Relaxed structures: Ba4Au3Al

One point defect at a time was put into Ba4Au3Al: Ba vacancy (site 3 of 4); Ba vacancy (site 4 of 4); Al-on-Au antisite (site 2 of 3). The perfect cell has 32 atoms. Its lattice was held, and the atoms relaxed.

Ba4Au3Al (Pmm2), relaxed in r2SCAN:
{"group": "Pmm2", "cell": {"a": 4.697, "b": 4.818, "c": 12.324}, "sites": [["Al", "1c", 0.5, 0, 0.0953], ["Au", "1a", 0, 0, 0.5701], ["Au", "1b", 0, 0.5, 0.7176], ["Au", "1d", 0.5, 0.5, 0.1929], ["Ba", "1a", 0, 0, 0.2931], ["Ba", "1b", 0, 0.5, 0.9991], ["Ba", "1c", 0.5, 0, 0.7786], ["Ba", "1d", 0.5, 0.5, 0.5121]]}

Ba4Au3Al (Pmm2), relaxed in PBEsol:
{"group": "Pmm2", "cell": {"a": 4.598, "b": 4.74, "c": 12.108}, "sites": [["Al", "1d", 0.5, 0.5, 0.0938], ["Au", "1a", 0, 0, 0.7156], ["Au", "1b", 0, 0.5, 0.5721], ["Au", "1c", 0.5, 0, 0.1949], ["Ba", "1a", 0, 0, 0.9979], ["Ba", "1b", 0, 0.5, 0.2943], ["Ba", "1c", 0.5, 0, 0.5107], ["Ba", "1d", 0.5, 0.5, 0.7793]]}

A neutral Ba vacancy (site 3 of 4) in Ba4Au3Al (Pmm2), 32-atom cell, relaxed in r2SCAN:
{"group": "Fmm2", "cell": {"a": 9.636, "b": 18.787, "c": 24.649}, "sites": [["Al", "8b", 0.25, 0.25, 0.0685], ["Al", "8d", 0.2445, 0, 0.5811], ["Au", "4a", 0, 0, 0.0401], ["Au", "4a", 0, 0, 0.526], ["Au", "8c", 0, 0.1239, 0.2664], ["Au", "8c", 0, 0.1324, 0.7668], ["Au", "8c", 0, 0.2497, 0.0232], ["Au", "16e", 0.2482, 0.1314, 0.3388], ["Ba", "4a", 0, 0, 0.3692], ["Ba", "8b", 0.25, 0.25, 0.2361], ["Ba", "8c", 0, 0.1259, 0.1279], ["Ba", "8c", 0, 0.1267, 0.6233], ["Ba", "8c", 0, 0.2475, 0.3731], ["Ba", "8d", 0.2337, 0, 0.7448], ["Ba", "16e", 0.2372, 0.1164, 0.9751]]}

A neutral Ba vacancy (site 3 of 4) in Ba4Au3Al (Pmm2), 32-atom cell, relaxed in PBEsol:
{"group": "Fmm2", "cell": {"a": 9.481, "b": 18.393, "c": 24.216}, "sites": [["Al", "8b", 0.25, 0.25, 0.0704], ["Al", "8d", 0.2434, 0, 0.5814], ["Au", "4a", 0, 0, 0.0387], ["Au", "4a", 0, 0, 0.5256], ["Au", "8c", 0, 0.1233, 0.2671], ["Au", "8c", 0, 0.1322, 0.7682], ["Au", "8c", 0, 0.25, 0.5228], ["Au", "16e", 0.249, 0.1311, 0.3379], ["Ba", "4a", 0, 0, 0.3698], ["Ba", "8b", 0.25, 0.25, 0.2355], ["Ba", "8c", 0, 0.1257, 0.1282], ["Ba", "8c", 0, 0.127, 0.6243], ["Ba", "8c", 0, 0.2468, 0.3731], ["Ba", "8d", 0.2343, 0, 0.7437], ["Ba", "16e", 0.2369, 0.1171, 0.9745]]}

A neutral Ba vacancy (site 4 of 4) in Ba4Au3Al (Pmm2), 32-atom cell, relaxed in r2SCAN:
{"group": "Fmm2", "cell": {"a": 9.636, "b": 18.787, "c": 24.649}, "sites": [["Al", "4a", 0, 0, 0.3325], ["Al", "4a", 0, 0, 0.8177], ["Al", "8c", 0, 0.2459, 0.3294], ["Au", "8b", 0.25, 0.25, 0.2826], ["Au", "8c", 0, 0.1235, 0.59], ["Au", "8c", 0, 0.1317, 0.0894], ["Au", "8d", 0.2464, 0, 0.2784], ["Au", "16e", 0.2475, 0.1319, 0.5171], ["Ba", "4a", 0, 0, 0.4849], ["Ba", "8b", 0.25, 0.25, 0.1199], ["Ba", "8c", 0, 0.1212, 0.2298], ["Ba", "8c", 0, 0.1276, 0.7265], ["Ba", "8c", 0, 0.248, 0.4845], ["Ba", "8d", 0.2355, 0, 0.1085], ["Ba", "16e", 0.2383, 0.1207, 0.8789]]}

A neutral Ba vacancy (site 4 of 4) in Ba4Au3Al (Pmm2), 32-atom cell, relaxed in PBEsol:
{"group": "Fmm2", "cell": {"a": 9.481, "b": 18.393, "c": 24.216}, "sites": [["Al", "4a", 0, 0, 0.3323], ["Al", "4a", 0, 0, 0.8192], ["Al", "8c", 0, 0.2458, 0.3301], ["Au", "8b", 0.25, 0.25, 0.2815], ["Au", "8c", 0, 0.1233, 0.5894], ["Au", "8c", 0, 0.1313, 0.0877], ["Au", "8d", 0.2458, 0, 0.277], ["Au", "16e", 0.2483, 0.1313, 0.5179], ["Ba", "4a", 0, 0, 0.4852], ["Ba", "8b", 0.25, 0.25, 0.1203], ["Ba", "8c", 0, 0.1221, 0.2287], ["Ba", "8c", 0, 0.1275, 0.7263], ["Ba", "8c", 0, 0.2473, 0.4842], ["Ba", "8d", 0.2365, 0, 0.1105], ["Ba", "16e", 0.2386, 0.1207, 0.8793]]}

A neutral Al-on-Au antisite (site 2 of 3) in Ba4Au3Al (Pmm2), 32-atom cell, relaxed in r2SCAN:
{"group": "Fmm2", "cell": {"a": 9.636, "b": 18.787, "c": 24.649}, "sites": [["Al", "4a", 0, 0, 0.9546], ["Al", "8c", 0, 0.1217, 0.2033], ["Al", "8c", 0, 0.126, 0.701], ["Au", "4a", 0, 0, 0.4643], ["Au", "8b", 0.25, 0.25, 0.39], ["Au", "8c", 0, 0.2498, 0.4649], ["Au", "8d", 0.2309, 0, 0.8979], ["Au", "16e", 0.25, 0.1243, 0.6542], ["Ba", "4a", 0, 0, 0.1029], ["Ba", "4a", 0, 0, 0.6033], ["Ba", "8b", 0.25, 0.25, 0.2491], ["Ba", "8c", 0, 0.122, 0.3608], ["Ba", "8c", 0, 0.1334, 0.858], ["Ba", "8c", 0, 0.2469, 0.104], ["Ba", "8d", 0.2459, 0, 0.7521], ["Ba", "16e", 0.2458, 0.1273, 0.4946]]}

A neutral Al-on-Au antisite (site 2 of 3) in Ba4Au3Al (Pmm2), 32-atom cell, relaxed in PBEsol:
{"group": "Fmm2", "cell": {"a": 9.481, "b": 18.393, "c": 24.216}, "sites": [["Al", "4a", 0, 0, 0.9545], ["Al", "8c", 0, 0.1215, 0.2041], ["Al", "8c", 0, 0.1257, 0.7018], ["Au", "4a", 0, 0, 0.4626], ["Au", "8b", 0.25, 0.25, 0.3911], ["Au", "8c", 0, 0.2493, 0.9641], ["Au", "8d", 0.2341, 0, 0.8987], ["Au", "16e", 0.2499, 0.1241, 0.1531], ["Ba", "4a", 0, 0, 0.1024], ["Ba", "4a", 0, 0, 0.6025], ["Ba", "8b", 0.25, 0.25, 0.2494], ["Ba", "8c", 0, 0.1235, 0.3605], ["Ba", "8c", 0, 0.1331, 0.8572], ["Ba", "8c", 0, 0.2469, 0.1035], ["Ba", "8d", 0.246, 0, 0.7528], ["Ba", "16e", 0.2453, 0.1278, 0.4955]]}
